Relaxed structures: Au2Ag5Zn4

In Au2Ag5Zn4, one Zn atom in 12 (next to 7 Ag, 2 Au and 3 Zn) was replaced by Ni or Ga. All runs used one cell of 33 atoms, in which the atoms and the lattice relaxed.

Au2Ag5Zn4 (C2/m), relaxed in r2SCAN:
{"group": "C2/m", "cell": {"a": 9.135, "b": 4.094, "c": 9.661, "beta": 101.5}, "sites": [["Ag", "2a", 0, 0, 0], ["Ag", "4i", 0.1418, 0.5, 0.4489], ["Ag", "4i", 0.2144, 0.5, 0.0935], ["Au", "4i", 0.0773, 0, 0.6483], ["Zn", "4i", 0.0552, 0.5, 0.8219], ["Zn", "4i", 0.1908, 0, 0.2754]]}

Au2Ag5Zn4 (C2/m), relaxed in PBEsol:
{"group": "C2/m", "cell": {"a": 9.073, "b": 4.052, "c": 9.574, "beta": 101.63}, "sites": [["Ag", "2a", 0, 0, 0], ["Ag", "4i", 0.1413, 0.5, 0.4484], ["Ag", "4i", 0.2159, 0.5, 0.094], ["Au", "4i", 0.078, 0, 0.6466], ["Zn", "4i", 0.0545, 0.5, 0.8228], ["Zn", "4i", 0.191, 0, 0.2756]]}

Au2Ag5Zn4 (C2/m), relaxed in HSE06:
{"group": "C2/m", "cell": {"a": 9.225, "b": 4.102, "c": 9.779, "beta": 101.55}, "sites": [["Ag", "2a", 0, 0, 0], ["Ag", "4i", 0.1408, 0.5, 0.4495], ["Ag", "4i", 0.2165, 0.5, 0.0945], ["Au", "4i", 0.0787, 0, 0.6463], ["Zn", "4i", 0.0551, 0.5, 0.8218], ["Zn", "4i", 0.1894, 0, 0.2765]]}

Ni substituting for Zn (next to 7 Ag, 2 Au and 3 Zn) in Au2Ag5Zn4 (C2/m), 1 in 12, relaxed in r2SCAN:
33
Lattice="4.5823 6.0643 -0.0152 -4.5823 6.0643 0.0152 -1.9762 0 9.5031" pbc="T T T"
Ag -4.574 6.064 0.085
Ag 1.793 6.064 0.838
Ag -2.781 4.021 0.914
Ag -2.781 8.108 0.914
Zn -0.874 2.056 1.7
Ni -0.794 6.064 1.745
Zn -0.874 10.073 1.7
Zn 1.083 4.142 2.547
Zn 1.083 7.986 2.547
Zn -3.196 6.064 2.611
Au 3.215 6.064 3.279
Au -1.441 4.042 3.37
Au -1.441 8.086 3.37
Ag 0.414 2.019 4.24
Ag 0.414 10.11 4.24
Ag 0.398 6.064 4.283
Ag -2.38 2.009 5.199
Ag -2.38 10.119 5.199
Ag -2.386 6.064 5.261
Au -0.558 4.029 6.174
Au -5.141 6.064 6.185
Au -0.558 8.1 6.174
Zn -3.185 4.042 6.881
Zn 1.411 6.064 6.874
Zn -3.185 8.087 6.881
Zn -1.124 2.012 7.832
Zn -1.152 6.064 7.809
Zn -1.124 10.117 7.832
Ag 0.842 4.049 8.603
Ag 0.842 8.079 8.603
Ag -3.776 6.064 8.681
Ag -1.985 4.059 9.499
Ag -1.985 8.07 9.499

Ni substituting for Zn (next to 7 Ag, 2 Au and 3 Zn) in Au2Ag5Zn4 (C2/m), 1 in 12, relaxed in PBEsol:
33
Lattice="4.5499 6.0047 -0.0181 -4.5499 6.0047 0.0181 -1.9684 0 9.4091" pbc="T T T"
Ag -4.546 6.005 0.077
Ag 1.785 6.005 0.842
Ag -2.749 3.985 0.906
Ag -2.749 8.025 0.906
Zn -0.854 2.027 1.672
Ni -0.797 6.005 1.718
Zn -0.854 9.983 1.672
Zn 1.09 4.086 2.533
Zn 1.09 7.923 2.533
Zn -3.196 6.005 2.586
Au -1.436 3.998 3.344
Au 3.17 6.005 3.271
Au -1.436 8.012 3.344
Ag 0.408 1.997 4.195
Ag 0.39 6.005 4.231
Ag 0.408 10.012 4.195
Ag -2.363 1.992 5.161
Ag -2.363 6.005 5.205
Ag -2.363 10.018 5.161
Au -0.55 3.99 6.093
Au -5.096 6.005 6.111
Au -0.55 8.019 6.093
Zn -3.166 4.004 6.816
Zn 1.395 6.005 6.801
Zn -3.166 8.005 6.816
Zn -1.156 6.005 7.741
Zn -1.132 1.994 7.76
Zn -1.132 10.015 7.76
Ag 0.813 4.011 8.512
Ag 0.813 7.998 8.512
Ag -3.764 6.005 8.588
Ag -1.977 4.017 9.408
Ag -1.977 7.993 9.408

Ni substituting for Zn (next to 7 Ag, 2 Au and 3 Zn) in Au2Ag5Zn4 (C2/m), 1 in 12, relaxed in HSE06:
33
Lattice="4.6171 6.1016 -0.0288 -4.6171 6.1016 0.0288 -2.0191 0 9.6011" pbc="T T T"
Ag -4.604 6.102 0.102
Ag 1.819 6.102 0.839
Ag -2.787 4.043 0.937
Ag -2.787 8.161 0.937
Zn -0.886 2.064 1.723
Zn -0.886 10.139 1.723
Ni -0.793 6.102 1.771
Zn 1.06 4.188 2.575
Zn -3.206 6.102 2.646
Zn 1.06 8.015 2.575
Au 3.201 6.102 3.322
Au -1.471 4.065 3.425
Au -1.471 8.138 3.425
Ag 0.396 2.028 4.275
Ag 0.366 6.102 4.343
Ag 0.396 10.175 4.275
Ag -2.407 2.021 5.253
Ag -2.412 6.102 5.314
Ag -2.407 10.182 5.253
Au -0.571 4.05 6.221
Au -5.187 6.102 6.239
Au -0.571 8.153 6.221
Zn -3.22 4.065 6.943
Zn 1.413 6.102 6.932
Zn -3.22 8.138 6.943
Zn -1.154 2.023 7.912
Zn -1.183 6.102 7.886
Zn -1.154 10.18 7.912
Ag 0.813 4.075 8.68
Ag 0.813 8.129 8.68
Ag -3.841 6.102 8.771
Ag -2.028 4.087 9.597
Ag -2.028 8.117 9.597

Ga substituting for Zn (next to 7 Ag, 2 Au and 3 Zn) in Au2Ag5Zn4 (C2/m), 1 in 12, relaxed in r2SCAN:
33
Lattice="4.5418 6.1394 -0.0178 -4.5418 6.1394 0.0178 -1.9636 0 9.5645" pbc="T T T"
Ag -2.781 4.079 0.904
Ag 1.766 6.139 0.872
Ag -2.781 8.2 0.904
Zn -0.846 2.043 1.701
Ga -0.853 6.139 1.726
Zn -0.846 10.236 1.701
Zn 1.212 4.086 2.644
Zn -3.406 6.139 2.635
Zn 1.212 8.193 2.644
Au -1.389 4.087 3.371
Au 3.113 6.139 3.354
Au -1.389 8.192 3.371
Ag 0.406 2.041 4.291
Ag 0.407 6.139 4.336
Ag 0.406 10.238 4.291
Ag -2.368 2.049 5.281
Ag -2.367 6.139 5.259
Ag -2.368 10.229 5.281
Au -0.566 4.082 6.195
Au -5.095 6.139 6.214
Au -0.566 8.197 6.195
Zn -3.153 4.101 6.936
Zn 1.409 6.139 6.931
Zn -3.153 8.177 6.936
Zn -1.111 6.139 7.832
Zn -1.112 2.042 7.858
Zn -1.112 10.237 7.858
Ag 0.805 4.098 8.655
Ag -3.734 6.139 8.687
Ag 0.805 8.181 8.655
Ag -1.963 4.083 9.54
Ag 2.577 6.139 9.543
Ag -1.963 8.196 9.54

Ga substituting for Zn (next to 7 Ag, 2 Au and 3 Zn) in Au2Ag5Zn4 (C2/m), 1 in 12, relaxed in PBEsol:
33
Lattice="4.5163 6.0818 -0.0193 -4.5163 6.0818 0.0193 -1.9562 0 9.4556" pbc="T T T"
Ag -4.515 6.082 0.02
Ag -2.75 4.044 0.899
Ag 1.773 6.082 0.869
Ag -2.75 8.119 0.899
Zn -0.832 2.027 1.674
Ga -0.836 6.082 1.687
Zn -0.832 10.137 1.674
Zn 1.207 4.046 2.611
Zn -3.384 6.082 2.613
Zn 1.207 8.117 2.611
Au -1.395 4.054 3.349
Au 3.09 6.082 3.33
Au -1.395 8.11 3.349
Ag 0.396 2.025 4.235
Ag 0.396 10.138 4.235
Ag 0.398 6.082 4.273
Ag -2.356 2.028 5.227
Ag -2.355 6.082 5.211
Ag -2.356 10.136 5.227
Au -0.559 4.044 6.11
Au -5.064 6.082 6.124
Au -0.559 8.119 6.11
Zn -3.142 4.06 6.856
Zn 1.393 6.082 6.851
Zn -3.142 8.104 6.856
Zn -1.117 2.02 7.778
Zn -1.115 6.082 7.756
Zn -1.117 10.144 7.778
Ag 0.787 4.058 8.552
Ag -3.729 6.082 8.578
Ag 0.787 8.105 8.552
Ag -1.953 4.046 9.434
Ag -1.953 8.117 9.434

Ga substituting for Zn (next to 7 Ag, 2 Au and 3 Zn) in Au2Ag5Zn4 (C2/m), 1 in 12, relaxed in HSE06:
33
Lattice="4.5798 6.1592 -0.0314 -4.5798 6.1592 0.0314 -2.0083 0 9.68" pbc="T T T"
Ag -2.792 4.094 0.928
Ag 1.792 6.159 0.891
Ag -2.792 8.224 0.928
Zn -0.857 2.047 1.726
Ga -0.866 6.159 1.745
Zn -0.857 10.272 1.726
Zn 1.201 4.095 2.68
Zn -3.445 6.159 2.69
Zn 1.201 8.224 2.68
Au -1.428 4.106 3.427
Au 3.124 6.159 3.402
Au -1.428 8.212 3.427
Ag 0.387 2.049 4.347
Ag 0.387 10.269 4.347
Ag 0.392 6.159 4.373
Ag -2.391 2.057 5.341
Ag -2.393 6.159 5.323
Ag -2.391 10.262 5.341
Au -0.571 4.099 6.246
Au -0.571 8.219 6.246
Au -5.142 6.159 6.289
Zn -3.185 4.117 7.017
Zn 1.406 6.159 6.986
Zn -3.185 8.201 7.017
Zn -1.146 2.055 7.949
Zn -1.149 6.159 7.926
Zn -1.146 10.263 7.949
Ag 0.767 4.113 8.746
Ag 0.767 8.206 8.746
Ag -3.808 6.159 8.796
Ag 2.568 6.159 9.64
Ag -2.011 4.098 9.666
Ag -2.011 8.22 9.666
